MgAg3In3 (R-3)

The starting structure is a calculated one from the Alexandria database (agm005914352).

r2SCAN: meta-GGA DFT (our DFT code), gave the structure
PBEsol: plane-wave DFT (our DFT code), relaxed for itself
PET-OMAD-S: machine-learned potential, relaxed for itself

Computing times, on virtual CPUs of a shared AMD EPYC server
Method | k-points | One run
r2SCAN (our DFT code) | 5×5×5 | 79 s on 1 CPU
r2SCAN (VASP) | 5×5×5 | not given
PBEsol (our DFT code) | 5×5×5 | 60 s on 1 CPU
r2SCAN+SOC (our DFT code) | 5×5×5 | 79 s on 4 CPUs
HSE06 (our DFT code) | 5×5×5 | 78 s on 8 CPUs
PET-OMAD-S | n/a | under 1 s on 1 CPU
One run is the wall time to compute the 14-atom cell from scratch, at fixed geometry with those k-points, plus any analysis of its bands, orbitals and charges, which differs between methods.

The density of states is a broadened average over interpolated bands, and can be 20% or more from the value at the Fermi level itself.

Trigonal, R-3 (No. 148, hexagonal axes), with a = 8.018 Å, c = 16.727 Å
Mg 6c (0, 0, 0.1695)
Ag 18f (0.0114, 0.3463, 0.2123)
In 18f (0.0019, 0.3348, 0.0461)

Property | r2SCAN | PBEsol | PET-OMAD-S
Formation energy (eV/atom) | −0.091 | −0.082 | −0.074
Volume per atom (Å³) | 22.18 | 21.64 | 21.65
Bulk modulus (GPa) | n/a | 65 | 61
Density of states within 0.4 eV of E_F (states/eV per atom) | 0.25 | 0.26 | n/a
Shear modulus (GPa) | n/a | 30 | 27
Debye temperature from elasticity (K) | n/a | 238 | 223
Highest phonon at Γ (cm⁻¹) | n/a | 246 | 248

It has no band gap in r2SCAN. It has none in HSE06 either.

At 0 K, PBEsol finds no imaginary vibration at the zone centre.